Relaxed structures: Mn2Sb

Films of Mn2Sb with (100) faces were cut to different thicknesses. Each has the bulk's composition, and bare surfaces. The in-plane lattice was held at the bulk's, and all atoms relaxed.

The (100) surface of Mn2Sb (P4/nmm), 7.7 Å film, spin-polarized, not the ground state, relaxed in PBEsol (VASP):
12
Lattice="3.8658 0 0 0 6.2397 0 0 0 18.8001" pbc="T T F"
Sb 0 1.307 6.167
Mn 1.933 5.863 6.726
Mn 0 3.792 7.082
Mn 1.933 1.832 8.029
Mn 0 6.072 8.473
Sb 1.933 4.328 8.834
Sb 0 1.912 9.967
Mn 1.933 0.168 10.327
Mn 0 4.408 10.771
Mn 1.933 2.448 11.718
Mn 0 0.377 12.074
Sb 1.933 4.932 12.633

The (100) surface of Mn2Sb (P4/nmm), 9.7 Å film, spin-polarized, not the ground state, relaxed in PBEsol (VASP):
15
Lattice="3.8658 0 0 0 6.2397 0 0 0 20.7334" pbc="T T F"
Sb 0 1.761 6.445
Mn 1.933 0.033 6.729
Mn 0 4.384 6.733
Mn 1.933 1.663 8.418
Mn 0 0.043 8.514
Sb 1.933 4.347 8.578
Mn 1.933 0.133 10.367
Sb 0 1.975 10.367
Mn 0 4.687 10.367
Mn 0 0.043 12.219
Sb 1.933 4.347 12.155
Mn 1.933 1.663 12.316
Mn 1.933 0.033 14.004
Mn 0 4.384 14
Sb 0 1.761 14.289
